Relaxed structures: Ag3In

Films of Ag3In with (111) faces were cut to different thicknesses. Each has the bulk's composition, and bare surfaces. The in-plane lattice was held at the bulk's, and all atoms relaxed.

The (111) surface of Ag3In (Pm-3m), 4.9 Å film, relaxed in PBE (VASP):
8
Lattice="5.9899 0 0 -2.9949 5.1874 0 0 0 15.4446" pbc="T T F"
In 2.995 1.729 6.295
Ag 0 1.725 6.489
Ag -1.501 4.325 6.489
Ag 1.501 4.325 6.489
Ag 1.494 0.862 8.956
Ag 4.496 0.862 8.956
Ag 2.995 3.463 8.956
In 0 3.458 9.149

The (111) surface of Ag3In (Pm-3m), 7.3 Å film, relaxed in PBE (VASP):
12
Lattice="5.9899 0 0 -2.9949 5.1874 0 0 0 17.8893" pbc="T T F"
In 2.995 1.729 6.318
Ag 0 1.71 6.517
Ag -1.514 4.332 6.517
Ag 1.514 4.332 6.517
Ag 1.497 0.865 8.945
Ag 4.492 0.865 8.945
In 0 3.458 8.945
Ag 2.995 3.458 8.945
Ag 2.995 0.019 11.373
Ag 1.514 2.584 11.373
Ag 4.476 2.584 11.373
In 0 0 11.572

The (111) surface of Ag3In (Pm-3m), 9.8 Å film, relaxed in PBE (VASP):
16
Lattice="5.9899 0 0 -2.9949 5.1874 0 0 0 20.3339" pbc="T T F"
In 2.995 1.729 6.219
Ag 0 1.708 6.527
Ag -1.516 4.333 6.527
Ag 1.516 4.333 6.527
In 0 3.458 8.916
Ag 1.513 0.873 8.955
Ag 4.477 0.873 8.955
Ag 2.995 3.44 8.955
In 0 0 11.418
Ag 2.995 0.018 11.379
Ag 1.513 2.585 11.379
Ag 4.477 2.585 11.379
Ag 0 1.75 13.807
Ag -1.479 4.312 13.807
Ag 1.479 4.312 13.807
In 2.995 1.729 14.115
